Relaxed structures: In2SbF

Hydrostatic pressure was applied to In2SbF. The atoms and the lattice relaxed at each pressure.

In2SbF (P-6m2), unstable to distortion according to a learned potential, relaxed in rev-vdW-DF2 (VASP):
{"group": "P-6m2", "cell": {"a": 3.312, "c": 20.86}, "sites": [["F", "2i", "2/3", "1/3", 0.1589], ["In", "2g", 0, 0, 0.0887], ["In", "2i", "2/3", "1/3", 0.4202], ["Sb", "2h", "1/3", "2/3", 0.2917]]}

In2SbF (P-6m2), at 1 GPa, relaxed in rev-vdW-DF2 (VASP):
{"group": "P-6m2", "cell": {"a": 3.277, "c": 20.504}, "sites": [["F", "2i", "2/3", "1/3", 0.1595], ["In", "2g", 0, 0, 0.0869], ["In", "2i", "2/3", "1/3", 0.4206], ["Sb", "2h", "1/3", "2/3", 0.2901]]}

In2SbF (P-6m2), at 2 GPa, relaxed in rev-vdW-DF2 (VASP):
{"group": "P-6m2", "cell": {"a": 3.252, "c": 20.234}, "sites": [["F", "2i", "2/3", "1/3", 0.1603], ["In", "2g", 0, 0, 0.0859], ["In", "2i", "2/3", "1/3", 0.4209], ["Sb", "2h", "1/3", "2/3", 0.2889]]}

In2SbF (P-6m2), at 4 GPa, relaxed in rev-vdW-DF2 (VASP):
{"group": "P-6m2", "cell": {"a": 3.204, "c": 19.744}, "sites": [["F", "2i", "2/3", "1/3", 0.1623], ["In", "2g", 0, 0, 0.0834], ["In", "2i", "2/3", "1/3", 0.421], ["Sb", "2h", "1/3", "2/3", 0.2865]]}
